Crystal record: InBiS2 (P21/m)

The starting structure is a calculated one from the Alexandria database (agm003137688).

We optimised the atoms and lattice with plane-wave r2SCAN in our DFT code, keeping the symmetry. For comparison we relaxed it with PBEsol (our DFT code) and the machine-learned potential PET-OMAD-S.

Computing times, on virtual CPUs of a shared AMD EPYC server
Method | k-points | One run
r2SCAN (our DFT code) | 6×10×5 | 95 s on 1 CPU
r2SCAN (VASP) | 6×10×5 | not given
PBEsol (our DFT code) | 6×10×5 | 63 s on 1 CPU
r2SCAN+SOC (our DFT code) | 6×10×5 | 82 s on 4 CPUs
HSE06 (our DFT code) | 6×10×5 | 68 s on 8 CPUs
PET-OMAD-S | n/a | under 1 s on 1 CPU
One run is the wall time to compute the 8-atom cell from scratch, at fixed geometry with those k-points, plus any analysis of its bands, orbitals and charges, which differs between methods.

The formation energy's elemental references include the S8 molecule. The density of states is a broadened average over interpolated bands, and can be 20% or more from the value at the Fermi level itself.

The crystal is monoclinic (P21/m). Its primitive cell in POSCAR format:
InBiS2
1.0
6.5412 0 0.0197
0 3.7636 0
-2.2139 0 8.4333
S In Bi
4 2 2
Direct
0.1358 0.75 0.6736
0.8642 0.25 0.3264
0.3552 0.75 0.331
0.6448 0.25 0.669
0.7486 0.75 0.4947
0.2514 0.25 0.5053
0.2196 0.75 0.0011
0.7804 0.25 0.9989

Method | Formation energy (eV/atom) | Volume per atom (Å³) | Bulk modulus (GPa) | Density of states at E_F (states/eV per atom)
r2SCAN | −0.561 | 25.97 | n/a | 0.14
PBEsol | −0.446 | 25.32 | n/a | 0.15
PET-OMAD-S | −0.440 | 26.18 | 43 | n/a

It has no band gap in r2SCAN, and the states at the Fermi level are mainly Bi p. It has none in HSE06 either.

At 0 K, PBEsol finds a vibration that is very soft or unstable.